Relaxed structures from a DFT study of interstitial Cl in BN (P63/mmc)

They can include metastable forms and reference structures, such as a clean host or a free molecule. Learned potentials proposed many of the starting structures, and made any amorphous part.

A periodic cell (B48ClN48, atomic moments summing to 0.8 μB), relaxed in DD-RSH-CAM:
97
Lattice="3.7508 -6.4965 6.5286 -7.5016 0 6.5286 -5.001 -8.662 0" pbc="T T T"
B -2.497 -7.211 1.715
N -2.488 -5.765 1.711
B -3.738 -5.045 1.749
B -1.24 -5.034 1.705
N -4.989 -5.768 1.786
N -3.736 -3.601 1.776
B -3.738 -9.381 1.915
N -3.743 -7.935 1.86
B -4.993 -7.207 1.937
N -1.238 -3.593 1.851
B -2.493 -2.876 1.932
B 0.018 -2.876 1.903
N -6.239 -7.911 2.142
N -2.506 -1.445 2.143
N 0.032 -1.448 2.137
B -1.236 -0.712 2.131
N 0.006 -7.209 4.602
N 1.261 -5.04 4.633
B 0.011 -5.766 4.697
B -3.737 -12.265 4.82
N -2.487 -11.541 4.83
N -1.236 -9.375 4.805
B -1.236 -7.931 4.779
B -6.241 -3.598 4.789
B -4.994 -1.433 4.825
B -2.487 -10.096 4.889
B -8.746 -7.931 4.934
N -2.481 -7.21 4.904
B -7.492 -5.762 4.9
B -2.485 -5.767 4.914
N -6.241 -5.039 4.898
N -1.232 -5.048 4.872
B -3.74 -3.6 4.946
N -4.991 -2.877 4.864
N -4.983 -11.549 4.96
B -7.494 -10.097 5.003
B -4.986 -10.102 5
N -8.749 -9.375 4.959
N -6.239 -9.376 5.034
N -3.735 -9.375 4.982
B -6.242 -7.929 5.012
B -3.734 -7.93 4.974
N -7.496 -7.205 4.986
N -4.987 -7.208 5.006
B -4.99 -5.765 4.958
N -3.737 -5.044 4.952
B -1.236 -3.604 4.952
N -2.489 -2.881 4.998
Cl 2.496 -7.267 6.41
N -6.242 -7.93 8.036
N -3.732 -7.932 8.044
B -4.987 -7.206 8.032
N -4.99 -5.759 8.043
N -6.234 -12.267 8.14
B -7.487 -11.543 8.108
N -7.493 -10.098 8.093
N -4.987 -10.1 8.079
B -6.241 -9.377 8.062
B -3.733 -9.378 8.085
N -8.748 -7.93 8.144
B -7.496 -7.206 8.088
B -2.478 -7.211 8.117
N -7.495 -5.76 8.124
N -2.479 -5.767 8.106
B -6.244 -5.036 8.12
B -3.733 -5.043 8.076
N -3.739 -3.6 8.108
B -4.983 -11.544 8.156
B -2.485 -11.542 8.246
N -2.483 -10.099 8.152
B -8.745 -9.375 8.155
B -1.233 -9.376 8.229
N -1.229 -7.931 8.232
B -1.225 -5.049 8.191
N -6.242 -3.594 8.229
B -4.989 -2.876 8.196
N -3.735 -12.267 8.268
N -9.994 -10.096 8.256
B -3.732 -13.704 8.441
B 0.015 -7.216 8.428
N 0.02 -5.771 8.356
N -4.988 -7.205 10.714
B -6.261 -7.942 10.986
B -3.717 -7.942 11.005
B -4.99 -5.74 11.008
N -8.739 -13.701 11.135
N -6.242 -9.38 11.094
N -3.735 -9.38 11.121
B -7.488 -14.425 11.213
B -4.989 -10.1 11.174
N -2.484 -7.208 11.156
B -8.741 -12.262 11.276
B -6.243 -12.26 11.339
N -7.492 -11.538 11.306
N -4.991 -11.537 11.336
B -7.489 -10.095 11.252
N -6.245 -13.705 11.367

A periodic cell (B48ClN48, charge -1), relaxed in DD-RSH-CAM:
97
Lattice="3.7508 -6.4965 6.5286 -7.5016 0 6.5286 -5.001 -8.662 0" pbc="T T T"
B -2.502 -7.215 1.727
N -2.491 -5.766 1.724
B -1.241 -5.031 1.713
N -4.989 -5.763 1.809
B -3.742 -5.042 1.767
N -3.741 -3.602 1.795
B -3.739 -9.391 1.941
N -3.745 -7.935 1.88
N -1.236 -3.595 1.863
B 0.027 -2.87 1.924
B -1.238 -0.715 1.91
B -5.005 -7.206 1.97
B -2.498 -2.869 1.958
N -4.944 -10.124 2.174
N -6.242 -7.888 2.187
N -2.53 -1.459 2.184
N 0.016 -7.211 4.604
N 1.266 -5.047 4.626
B 0.018 -5.77 4.699
B -3.737 -12.276 4.813
N -2.487 -11.545 4.823
N -1.232 -9.375 4.806
B -1.226 -7.929 4.782
B -6.249 -3.592 4.792
B -5.004 -1.429 4.824
B -2.484 -10.099 4.883
B -8.748 -7.93 4.933
N -2.477 -7.21 4.906
B -7.494 -5.763 4.901
B -2.483 -5.767 4.915
N -1.23 -5.051 4.876
N -6.243 -5.037 4.898
B -3.741 -3.598 4.943
B -1.235 -3.607 4.947
N -4.994 -2.876 4.863
N -4.983 -11.552 4.956
B -7.495 -10.096 4.981
B -4.988 -10.102 4.975
N -8.755 -9.373 4.959
N -6.24 -9.378 5.026
N -3.731 -9.377 4.975
B -6.241 -7.934 4.99
B -3.732 -7.932 4.967
N -7.497 -7.206 4.983
N -4.985 -7.208 4.997
B -4.991 -5.765 4.955
N -3.738 -5.043 4.95
N -2.488 -2.882 4.994
Cl 2.5 -7.217 6.569
B -6.24 -9.374 8.045
N -6.247 -7.93 8.006
N -3.732 -7.932 8.013
B -4.989 -7.209 8.024
N -4.987 -5.76 8.012
N -6.233 -12.268 8.145
B -7.483 -11.543 8.106
N -7.49 -10.097 8.088
N -4.987 -10.098 8.071
B -3.734 -9.375 8.071
N -8.748 -7.931 8.144
B -7.498 -7.204 8.077
B -2.479 -7.215 8.108
N -7.493 -5.758 8.12
N -2.479 -5.769 8.1
B -6.237 -5.038 8.112
B -3.732 -5.045 8.063
N -3.734 -3.601 8.102
B -4.984 -11.542 8.163
N -2.486 -10.099 8.151
B -8.744 -9.376 8.158
B -1.236 -9.377 8.237
N -1.236 -7.935 8.243
B -1.22 -5.055 8.198
N -6.236 -3.601 8.237
B -4.987 -2.879 8.201
N -3.74 -12.258 8.29
B -2.487 -11.541 8.26
N -9.986 -10.1 8.271
N 0.021 -5.771 8.374
B -3.723 -13.701 8.472
B 0.016 -7.227 8.454
N -4.988 -7.208 10.641
B -6.228 -7.924 10.959
B -3.75 -7.923 10.975
B -4.99 -5.78 10.975
N -8.743 -13.706 11.124
N -6.238 -9.372 11.102
N -3.74 -9.372 11.127
B -7.496 -14.428 11.213
B -4.99 -10.093 11.184
N -2.494 -7.208 11.154
B -8.742 -12.269 11.27
B -6.242 -12.261 11.344
N -7.49 -11.539 11.307
N -4.992 -11.534 11.344
B -7.482 -10.092 11.256
N -6.249 -13.706 11.372

A periodic cell (B48ClN48, net moment 1 μB), relaxed in r2SCAN+rVV10:
97
Lattice="3.7508 -6.4965 6.5286 -7.5016 0 6.5286 -5.001 -8.662 0" pbc="T T T"
B -3.738 -9.377 1.511
N -3.742 -7.93 1.481
B -4.996 -7.205 1.532
B -2.486 -7.207 1.471
N -2.489 -5.759 1.478
B -1.233 -5.041 1.518
N -6.247 -7.93 1.598
N -4.994 -5.758 1.567
B -3.742 -5.034 1.562
N -1.24 -3.598 1.561
B 0.014 -2.88 1.566
N 0.01 -1.435 1.552
B -1.243 -0.713 1.615
N -3.744 -3.594 1.689
B -2.49 -2.876 1.658
N -2.492 -1.433 1.729
N -2.487 -7.205 4.166
B -3.759 -7.94 4.418
B -1.217 -7.941 4.44
B -2.49 -5.742 4.448
N -3.743 -9.379 4.533
B -2.488 -10.098 4.622
N -1.231 -9.381 4.559
N -4.997 -7.209 4.57
N 0.02 -7.21 4.604
N -3.741 -5.037 4.61
N -1.237 -5.038 4.58
B -4.988 -10.095 4.715
B -4.99 -5.765 4.68
B 0.012 -5.765 4.671
B -1.239 -3.6 4.743
B -3.741 -12.26 4.821
N -4.989 -11.538 4.783
N -2.491 -11.532 4.816
N -6.235 -9.373 4.809
B -6.237 -7.929 4.771
B -3.739 -3.604 4.825
N -2.487 -2.881 4.839
B -7.484 -10.098 4.906
N -7.484 -7.211 4.913
B -7.485 -5.768 4.924
N -6.231 -5.049 4.883
N 1.253 -5.044 4.857
N -8.732 -9.377 5.009
B -8.736 -7.932 4.996
B -6.236 -3.606 4.978
N -4.983 -2.886 4.991
B -4.985 -1.439 5.034
N -6.24 -0.714 5.071
Cl -2.502 -7.265 6.46
N -8.731 -7.933 8.008
N -9.985 -10.101 8.059
N -7.482 -10.101 8.127
B -8.732 -9.379 8.055
B -7.477 -7.211 8.087
N -7.481 -5.767 8.079
N -6.235 -3.604 8.135
B -4.983 -2.883 8.149
B -3.747 -13.709 8.237
N -3.74 -12.262 8.228
B -7.486 -11.543 8.242
B -2.491 -11.532 8.221
B -6.234 -9.376 8.215
N -6.229 -7.932 8.217
B -6.228 -5.049 8.184
N -6.239 -12.266 8.316
B -4.989 -11.541 8.273
N -4.985 -10.096 8.304
N -3.735 -3.604 8.272
N -2.487 -10.092 8.39
B -1.231 -9.373 8.45
B -4.989 -7.216 8.445
N -4.983 -5.77 8.37
N 0.007 -5.769 8.405
B -3.743 -9.375 8.482
B 0.016 -7.215 8.469
B -3.734 -5.04 8.469
B -1.242 -5.041 8.493
N -3.763 -7.944 8.712
N -1.213 -7.946 8.709
B -2.488 -7.209 8.698
N -2.49 -5.741 8.716
B -7.491 -10.097 11.306
B -8.745 -12.258 11.444
N -7.492 -11.537 11.432
N -6.243 -9.373 11.395
B -6.243 -7.929 11.357
N -8.749 -13.701 11.547
B -6.24 -12.261 11.499
N -4.987 -11.54 11.489
B -4.991 -10.096 11.49
N -4.999 -7.208 11.521
B -4.998 -5.764 11.494
B -7.494 -14.425 11.572
N -6.238 -13.704 11.556
N -3.738 -9.38 11.556
B -3.744 -7.933 11.568
